Relaxed structures: TiSn2PtSe8

One point defect at a time was put into TiSn2PtSe8: Se vacancy (site 7 of 8); Sn vacancy (site 2 of 2); O interstitial. The perfect cell has 36 atoms. Its lattice was held, and the atoms relaxed.

A neutral Se vacancy (site 7 of 8) in TiSn2PtSe8 (P3m1), 36-atom cell, relaxed in r2SCAN+rVV10:
35
Lattice="0 -6.4723 0 -5.6052 3.2362 0 0 0 -23.9452" pbc="T T T"
Sn -5.586 -3.003 -23.862
Sn -3.525 -0.1 -23.862
Se -3.492 -4.173 -22.76
Se -1.683 -1.109 -22.378
Se -5.539 -0.904 -22.378
Se -1.779 -5.335 -19.329
Se -3.641 -2.109 -19.329
Se -5.506 1.136 -19.323
Sn -5.516 -3.184 -17.722
Sn -1.783 -3.187 -17.72
Sn -3.647 0.051 -17.722
Se -3.657 -4.269 -16.108
Se -5.522 -1.032 -16.114
Se -1.786 -1.031 -16.114
Se -3.775 -2.18 -13.133
Se -0.039 -2.18 -13.133
Se -1.906 1.056 -13.133
Pt -1.907 -3.259 -11.837
Pt -3.776 -0.023 -11.837
Pt -0.039 -0.023 -11.837
Se -0.04 -4.339 -10.544
Se -1.909 -1.102 -10.544
Se -3.777 2.134 -10.544
Se -3.872 -2.237 -7.655
Se -0.131 -2.233 -7.659
Se -2.005 1.001 -7.655
Ti -1.964 -3.291 -6.212
Ti -3.836 -0.053 -6.219
Ti -0.095 -0.06 -6.219
Se -0.145 -4.389 -4.779
Se -2.005 -1.167 -4.779
Se -3.878 2.076 -4.749
Se -4.03 -1.976 -1.776
Se -1.857 0.734 -1.776
Sn -1.638 -3.103 -0.663

A neutral Se vacancy (site 7 of 8) in TiSn2PtSe8 (P3m1), 36-atom cell, relaxed in rVV10:
35
Lattice="0 -6.6262 0 -5.7384 3.3131 0 0 0 -23.2971" pbc="T T T"
Sn -5.707 -3.08 -23.169
Sn -3.608 -0.089 -23.169
Se -3.556 -4.262 -22.035
Se -1.722 -1.161 -21.68
Se -5.692 -0.911 -21.68
Se -1.811 -5.452 -18.87
Se -3.714 -2.156 -18.87
Se -5.619 1.173 -18.856
Sn -5.64 -3.254 -17.224
Sn -1.821 -3.26 -17.223
Sn -3.725 0.056 -17.224
Se -3.743 -4.37 -15.565
Se -5.65 -1.055 -15.575
Se -1.825 -1.053 -15.575
Se -3.854 -2.225 -12.864
Se -0.028 -2.225 -12.864
Se -1.941 1.087 -12.864
Pt -1.941 -3.33 -11.552
Pt -3.854 -0.017 -11.551
Pt -0.028 -0.016 -11.551
Se -0.03 -4.434 -10.242
Se -1.942 -1.123 -10.242
Se -3.854 2.192 -10.241
Se -3.986 -2.302 -7.51
Se -0.158 -2.3 -7.499
Se -2.074 1.012 -7.51
Ti -0.084 -0.064 -6.095
Ti -3.923 -0.041 -6.095
Ti -2.02 -3.375 -5.971
Se -0.177 -4.519 -4.626
Se -2.089 -1.207 -4.626
Se -3.998 2.109 -4.579
Se -4.135 -2.02 -1.788
Se -1.904 0.742 -1.788
Sn -1.7 -3.19 -0.68

A neutral Sn vacancy (site 2 of 2) in TiSn2PtSe8 (P3m1), 36-atom cell, spin-polarized, relaxed in r2SCAN+rVV10:
{"group": "P31m", "cell": {"a": 6.472, "c": 23.945}, "sites": [["Pt", "1a", 0, 0, 0.5064], ["Pt", "2b", "1/3", "2/3", 0.5052], ["Se", "3c", 0, 0.3232, 0.7948], ["Se", "3c", 0, 0.3333, 0.3249], ["Se", "3c", 0, 0.3337, 0.0672], ["Se", "3c", 0, 0.3368, 0.5597], ["Se", "3c", 0, 0.6665, 0.204], ["Se", "3c", 0, 0.6669, 0.9326], ["Se", "3c", 0, 0.6684, 0.4512], ["Se", "3c", 0, 0.6821, 0.6635], ["Sn", "1a", 0, 0, 0.9999], ["Sn", "2b", "1/3", "2/3", 0.7296], ["Sn", "2b", "1/3", "2/3", 0.9996], ["Ti", "1a", 0, 0, 0.2637], ["Ti", "2b", "1/3", "2/3", 0.2644]]}

A neutral Sn vacancy (site 2 of 2) in TiSn2PtSe8 (P3m1), 36-atom cell, spin-polarized, relaxed in rVV10:
{"group": "P31m", "cell": {"a": 6.626, "c": 23.297}, "sites": [["Pt", "1a", 0, 0, 0.504], ["Pt", "2b", "1/3", "2/3", 0.5032], ["Se", "3c", 0, 0.3187, 0.8021], ["Se", "3c", 0, 0.3333, 0.326], ["Se", "3c", 0, 0.3343, 0.0697], ["Se", "3c", 0, 0.3371, 0.5609], ["Se", "3c", 0, 0.6665, 0.2014], ["Se", "3c", 0, 0.6665, 0.9275], ["Se", "3c", 0, 0.668, 0.447], ["Se", "3c", 0, 0.684, 0.6642], ["Sn", "1a", 0, 0, 0.9988], ["Sn", "2b", "1/3", "2/3", 0.7351], ["Sn", "2b", "1/3", "2/3", 0.9983], ["Ti", "1a", 0, 0, 0.2614], ["Ti", "2b", "1/3", "2/3", 0.2636]]}

A neutral O interstitial in TiSn2PtSe8 (P3m1), 36-atom cell, relaxed in r2SCAN+rVV10:
37
Lattice="0 -6.4723 0 -5.6052 3.2362 0 0 0 -23.9452" pbc="T T T"
Sn -0.038 -0.001 -23.884
O -2.701 -1.539 -23.289
Se -0.109 -4.129 -22.566
Se -3.648 2.001 -22.566
Se -1.618 -0.913 -21.978
Se -1.711 -5.275 -19.271
Se -3.594 -2.058 -19.29
Se -5.439 1.182 -19.272
Sn -5.451 -3.129 -17.665
Sn -1.718 -3.131 -17.673
Sn -3.586 0.104 -17.673
Se -3.588 -4.214 -16.06
Se -5.459 -0.974 -16.06
Se -1.728 -0.98 -16.071
Se -1.85 -5.366 -13.144
Se -3.719 -2.129 -13.144
Se -5.588 1.108 -13.144
Pt -5.588 -3.208 -11.85
Pt -1.852 -3.208 -11.851
Pt -3.72 0.028 -11.851
Se -3.721 -4.288 -10.559
Se -5.59 -1.051 -10.559
Se -1.853 -1.052 -10.56
Se -3.827 -2.191 -7.719
Se -0.085 -2.183 -7.72
Se -1.95 1.047 -7.72
Ti -1.912 -3.241 -6.292
Ti -3.778 -0.007 -6.291
Ti -0.042 -0.006 -6.258
Se -0.097 -4.341 -4.836
Se -1.968 -1.117 -4.839
Se -3.825 2.116 -4.835
Se -4.035 -2.309 -1.888
Se -0.224 -2.084 -1.756
Se -1.934 0.878 -1.756
Sn -2.065 -3.343 -0.374
Sn -3.945 -0.086 -0.374

A neutral O interstitial in TiSn2PtSe8 (P3m1), 36-atom cell, relaxed in rVV10:
37
Lattice="0 -6.6262 0 -5.7384 3.3131 0 0 0 -23.2971" pbc="T T T"
Sn -0.034 0.002 -23.158
O -2.774 -1.58 -22.614
Se -0.113 -4.192 -21.859
Se -3.706 2.031 -21.859
Se -1.714 -0.967 -21.236
Se -1.742 -5.395 -18.81
Se -3.696 -2.116 -18.837
Se -5.56 1.216 -18.81
Sn -5.58 -3.204 -17.15
Sn -1.759 -3.205 -17.179
Sn -3.671 0.106 -17.18
Se -3.669 -4.319 -15.511
Se -5.59 -0.991 -15.511
Se -1.778 -1.008 -15.531
Se -1.874 -5.483 -12.867
Se -3.79 -2.17 -12.868
Se -5.701 1.146 -12.867
Pt -5.701 -3.274 -11.554
Pt -1.876 -3.273 -11.558
Pt -3.788 0.039 -11.558
Se -3.788 -4.379 -10.251
Se -5.702 -1.064 -10.251
Se -1.878 -1.066 -10.252
Se -3.936 -2.254 -7.579
Se -0.108 -2.249 -7.574
Se -2.018 1.059 -7.575
Ti -1.961 -3.322 -6.119
Ti -3.875 -0.007 -6.119
Ti -0.044 -0.005 -6.123
Se -0.122 -4.461 -4.684
Se -2.043 -1.161 -4.687
Se -3.941 2.153 -4.684
Se -4.148 -2.373 -1.898
Se -0.228 -2.105 -1.779
Se -1.956 0.888 -1.779
Sn -2.112 -3.427 -0.393
Sn -4.043 -0.083 -0.393
